Relaxed structures: SnSSe

In SnSSe, one Sn atom in 8 was replaced by Ga or In. All runs used one cell of 24 atoms, in which the atoms and the lattice relaxed.

SnSSe (P63mc), relaxed in LDA (SIESTA):
{"group": "P6_3mc", "cell": {"a": 3.76, "c": 11.363}, "sites": [["S", "2b", "1/3", "2/3", 0.871], ["Se", "2a", 0, 0, 0.1414], ["Sn", "2b", "1/3", "2/3", 0.4995]]}

Ga substituting for Sn in SnSSe (P63mc), 1 in 8, spin-polarized, relaxed in r2SCAN+D3(BJ) (our DFT code):
{"group": "P3m1", "cell": {"a": 7.401, "c": 12.237}, "sites": [["Ga", "1b", "1/3", "2/3", 0.9866], ["S", "1a", 0, 0, 0.8812], ["S", "1b", "1/3", "2/3", 0.3821], ["S", "3d", 0.0067, 0.5033, 0.8834], ["S", "3d", 0.3335, 0.1667, 0.3815], ["Se", "1c", "2/3", "1/3", 0.1329], ["Se", "1c", "2/3", "1/3", 0.6325], ["Se", "3d", 0.1665, 0.333, 0.6322], ["Se", "3d", 0.1721, 0.3442, 0.1294], ["Sn", "1a", 0, 0, 0.5004], ["Sn", "3d", 0.3343, 0.1671, 0.9991], ["Sn", "3d", 0.5001, 0.0003, 0.501]]}

Ga substituting for Sn in SnSSe (P63mc), 1 in 8, spin-polarized, relaxed in rVV10 (our DFT code) (doubtful: it relaxed to a cell whose proportions differ from the given one's by over 8%):
{"group": "P3m1", "cell": {"a": 7.663, "c": 11.527}, "sites": [["Ga", "1b", "1/3", "2/3", 0.9944], ["S", "1a", 0, 0, 0.8724], ["S", "1b", "1/3", "2/3", 0.3715], ["S", "3d", 0.0071, 0.5035, 0.8768], ["S", "3d", 0.3324, 0.1662, 0.3711], ["Se", "1c", "2/3", "1/3", 0.1418], ["Se", "1c", "2/3", "1/3", 0.6415], ["Se", "3d", 0.1669, 0.3339, 0.6411], ["Se", "3d", 0.1721, 0.3442, 0.1362], ["Sn", "1a", 0, 0, 0.4994], ["Sn", "3d", 0.3332, 0.1666, 0.0003], ["Sn", "3d", 0.5002, 0.0005, 0.4993]]}

Ga substituting for Sn in SnSSe (P63mc), 1 in 8, spin-polarized, relaxed in r2SCAN+rVV10 (our DFT code):
{"group": "P3m1", "cell": {"a": 7.404, "c": 12.254}, "sites": [["Ga", "1b", "1/3", "2/3", 0.9867], ["S", "1a", 0, 0, 0.8811], ["S", "1b", "1/3", "2/3", 0.382], ["S", "3d", 0.0067, 0.5033, 0.8833], ["S", "3d", 0.3335, 0.1667, 0.3815], ["Se", "1c", "2/3", "1/3", 0.1329], ["Se", "1c", "2/3", "1/3", 0.6325], ["Se", "3d", 0.1665, 0.333, 0.6322], ["Se", "3d", 0.1721, 0.3442, 0.1294], ["Sn", "1a", 0, 0, 0.5004], ["Sn", "3d", 0.3343, 0.1671, 0.9991], ["Sn", "3d", 0.5001, 0.0003, 0.501]]}

Ga substituting for Sn in SnSSe (P63mc), 1 in 8, spin-polarized, relaxed in LDA (SIESTA) (doubtful):
{"group": "P3m1", "cell": {"a": 7.513, "c": 11.002}, "sites": [["Ga", "1b", "1/3", "2/3", 0.9974], ["S", "1a", 0, 0, 0.8678], ["S", "1b", "1/3", "2/3", 0.3662], ["S", "3d", 0.0095, 0.5048, 0.8736], ["S", "3d", 0.3321, 0.1661, 0.3655], ["Se", "1c", "2/3", "1/3", 0.1467], ["Se", "1c", "2/3", "1/3", 0.6466], ["Se", "3d", 0.167, 0.334, 0.6456], ["Se", "3d", 0.1725, 0.3451, 0.1408], ["Sn", "1a", 0, 0, 0.4988], ["Sn", "3d", 0.3331, 0.1666, 0.0001], ["Sn", "3d", 0.5004, 0.0008, 0.4983]]}

In substituting for Sn in SnSSe (P63mc), 1 in 8, relaxed in r2SCAN+D3(BJ) (our DFT code):
{"group": "P3m1", "cell": {"a": 7.458, "c": 12.232}, "sites": [["In", "1b", "1/3", "2/3", 0.9922], ["S", "1a", 0, 0, 0.8808], ["S", "1b", "1/3", "2/3", 0.3822], ["S", "3d", 0.3331, 0.1666, 0.3822], ["S", "3d", 0.5039, 0.0078, 0.8801], ["Se", "1c", "2/3", "1/3", 0.1332], ["Se", "1c", "2/3", "1/3", 0.6312], ["Se", "3d", 0.1644, 0.3289, 0.1324], ["Se", "3d", 0.1667, 0.3333, 0.6314], ["Sn", "1a", 0, 0, 0.5006], ["Sn", "3d", 0.3349, 0.1675, 0.9981], ["Sn", "3d", 0.5002, 0.0003, 0.5008]]}

In substituting for Sn in SnSSe (P63mc), 1 in 8, relaxed in rVV10 (our DFT code) (doubtful: it relaxed to a cell whose proportions differ from the given one's by over 8%):
{"group": "P3m1", "cell": {"a": 7.719, "c": 11.552}, "sites": [["In", "1b", "1/3", "2/3", 0.9937], ["S", "1a", 0, 0, 0.8734], ["S", "1b", "1/3", "2/3", 0.372], ["S", "3d", 0.3329, 0.1664, 0.372], ["S", "3d", 0.5039, 0.0078, 0.8736], ["Se", "1c", "2/3", "1/3", 0.1425], ["Se", "1c", "2/3", "1/3", 0.6394], ["Se", "3d", 0.166, 0.332, 0.1398], ["Se", "3d", 0.1666, 0.3332, 0.64], ["Sn", "1a", 0, 0, 0.4988], ["Sn", "3d", 0.0001, 0.5, 0.4991], ["Sn", "3d", 0.3337, 0.1668, 0.0007]]}

In substituting for Sn in SnSSe (P63mc), 1 in 8, relaxed in r2SCAN+rVV10 (our DFT code):
{"group": "P3m1", "cell": {"a": 7.461, "c": 12.244}, "sites": [["In", "1b", "1/3", "2/3", 0.9921], ["S", "1a", 0, 0, 0.8807], ["S", "1b", "1/3", "2/3", 0.3821], ["S", "3d", 0.3331, 0.1665, 0.3821], ["S", "3d", 0.5039, 0.0079, 0.88], ["Se", "1c", "2/3", "1/3", 0.1333], ["Se", "1c", "2/3", "1/3", 0.6312], ["Se", "3d", 0.1645, 0.329, 0.1325], ["Se", "3d", 0.1667, 0.3334, 0.6315], ["Sn", "1a", 0, 0, 0.5008], ["Sn", "3d", 0.335, 0.1675, 0.9981], ["Sn", "3d", 0.5002, 0.0003, 0.5008]]}

In substituting for Sn in SnSSe (P63mc), 1 in 8, relaxed in LDA (SIESTA) (doubtful: it relaxed to a cell whose proportions differ from the given one's by over 8%):
{"group": "P3m1", "cell": {"a": 7.563, "c": 11.037}, "sites": [["In", "1b", "1/3", "2/3", 0.9956], ["S", "1a", 0, 0, 0.8695], ["S", "1b", "1/3", "2/3", 0.3666], ["S", "3d", 0.3326, 0.1663, 0.3664], ["S", "3d", 0.5031, 0.0062, 0.8702], ["Se", "1c", "2/3", "1/3", 0.1477], ["Se", "1c", "2/3", "1/3", 0.6437], ["Se", "3d", 0.1666, 0.3332, 0.6443], ["Se", "3d", 0.1667, 0.3334, 0.1449], ["Sn", "1a", 0, 0, 0.4979], ["Sn", "3d", 0.3335, 0.1667, 0.0011], ["Sn", "3d", 0.5, 0, 0.498]]}
